Relaxed structures: Mo3Ge

In Mo3Ge, a fraction x of the Ge atoms was replaced by Al. Every composition used one cell of 8 atoms with 2 of these sites, and the atoms and the lattice relaxed.

Mo3Ge (Pm-3n), relaxed in vdW-DF-cx (Quantum ESPRESSO):
{"group": "Pm-3n", "cell": {"a": 4.909}, "sites": [["Ge", "2a", 0, 0, 0], ["Mo", "6c", 0, 0.5, 0.25]]}

Mo3Ge (Pm-3n), relaxed in MS1 (VASP):
{"group": "Pm-3n", "cell": {"a": 4.923}, "sites": [["Ge", "2a", 0, 0, 0], ["Mo", "6c", 0, 0.5, 0.25]]}

Mo3Ge (Pm-3n), relaxed in sX-LDA (VASP):
{"group": "Pm-3n", "cell": {"a": 4.904}, "sites": [["Ge", "2a", 0, 0, 0], ["Mo", "6c", 0, 0.5, 0.25]]}

Mo6AlGe (Pm-3), relaxed in vdW-DF-cx (Quantum ESPRESSO):
{"group": "Pm-3", "cell": {"a": 4.917}, "sites": [["Al", "1a", 0, 0, 0], ["Ge", "1b", 0.5, 0.5, 0.5], ["Mo", "6f", 0, 0.5, 0.2502]]}

Mo6AlGe (Pm-3), relaxed in r2SCAN+SOC (our DFT code):
{"group": "Pm-3", "cell": {"a": 4.94}, "sites": [["Al", "1a", 0, 0, 0], ["Ge", "1b", 0.5, 0.5, 0.5], ["Mo", "6f", 0, 0.5, 0.2501]]}

Mo6AlGe (Pm-3), relaxed in MS1 (VASP):
{"group": "Pm-3", "cell": {"a": 4.933}, "sites": [["Al", "1a", 0, 0, 0], ["Ge", "1b", 0.5, 0.5, 0.5], ["Mo", "6f", 0, 0.5, 0.2503]]}

Mo6AlGe (Pm-3), relaxed in sX-LDA (VASP):
{"group": "Pm-3", "cell": {"a": 4.905}, "sites": [["Al", "1a", 0, 0, 0], ["Ge", "1b", 0.5, 0.5, 0.5], ["Mo", "6f", 0, 0.5, 0.2499]]}

Mo6AlGe (Pm-3), relaxed in HSE06 (our DFT code):
{"group": "Pm-3", "cell": {"a": 4.917}, "sites": [["Al", "1a", 0, 0, 0], ["Ge", "1b", 0.5, 0.5, 0.5], ["Mo", "6f", 0, 0.5, 0.2499]]}

Mo3Al (Pm-3n), relaxed in vdW-DF-cx (Quantum ESPRESSO):
{"group": "Pm-3n", "cell": {"a": 4.925}, "sites": [["Al", "2a", 0, 0, 0], ["Mo", "6c", 0, 0.5, 0.25]]}

Mo3Al (Pm-3n), relaxed in MS1 (VASP):
{"group": "Pm-3n", "cell": {"a": 4.942}, "sites": [["Al", "2a", 0, 0, 0], ["Mo", "6c", 0, 0.5, 0.25]]}
